Relaxed structures: KBiTe2

Biaxial strain was applied to KBiTe2 in the (0001) plane. Positive strain is tensile. The atoms and the rest of the lattice relaxed, so that the only stress is the imposed one.

KBiTe2 (R-3m), -0.8% biaxial strain in the (0001) plane, relaxed in PBE:
{"group": "R-3m", "cell": {"a": 4.56, "c": 25.116}, "sites": [["Bi", "3a", 0, 0, 0], ["K", "3b", 0, 0, 0.5], ["Te", "6c", 0, 0, 0.2625]]}

KBiTe2 (R-3m), -0.8% biaxial strain in the (0001) plane, relaxed in r2SCAN:
{"group": "R-3m", "cell": {"a": 4.529, "c": 24.927}, "sites": [["Bi", "3a", 0, 0, 0], ["K", "3b", 0, 0, 0.5], ["Te", "6c", 0, 0, 0.2621]]}

KBiTe2 (R-3m), +0.8% biaxial strain in the (0001) plane, relaxed in PBE:
{"group": "R-3m", "cell": {"a": 4.634, "c": 24.777}, "sites": [["Bi", "3a", 0, 0, 0], ["K", "3b", 0, 0, 0.5], ["Te", "6c", 0, 0, 0.2629]]}

KBiTe2 (R-3m), +0.8% biaxial strain in the (0001) plane, relaxed in r2SCAN:
{"group": "R-3m", "cell": {"a": 4.602, "c": 24.586}, "sites": [["Bi", "3a", 0, 0, 0], ["K", "3b", 0, 0, 0.5], ["Te", "6c", 0, 0, 0.2624]]}

KBiTe2 (R-3m), +1.6% biaxial strain in the (0001) plane, relaxed in PBE:
{"group": "R-3m", "cell": {"a": 4.67, "c": 24.605}, "sites": [["Bi", "3a", 0, 0, 0], ["K", "3b", 0, 0, 0.5], ["Te", "6c", 0, 0, 0.2631]]}

KBiTe2 (R-3m), +1.6% biaxial strain in the (0001) plane, relaxed in r2SCAN:
{"group": "R-3m", "cell": {"a": 4.638, "c": 24.413}, "sites": [["Bi", "3a", 0, 0, 0], ["K", "3b", 0, 0, 0.5], ["Te", "6c", 0, 0, 0.2626]]}

KBiTe2 (R-3m), +1.6% biaxial strain in the (0001) plane, other dimensions held, relaxed in PBE:
{"group": "R-3m", "cell": {"a": 4.67, "c": 24.946}, "sites": [["Bi", "3a", 0, 0, 0], ["K", "3b", 0, 0, 0.5], ["Te", "6c", 0, 0, 0.2636]]}

KBiTe2 (R-3m), +1.6% biaxial strain in the (0001) plane, other dimensions held, relaxed in r2SCAN:
{"group": "R-3m", "cell": {"a": 4.638, "c": 24.758}, "sites": [["Bi", "3a", 0, 0, 0], ["K", "3b", 0, 0, 0.5], ["Te", "6c", 0, 0, 0.2632]]}
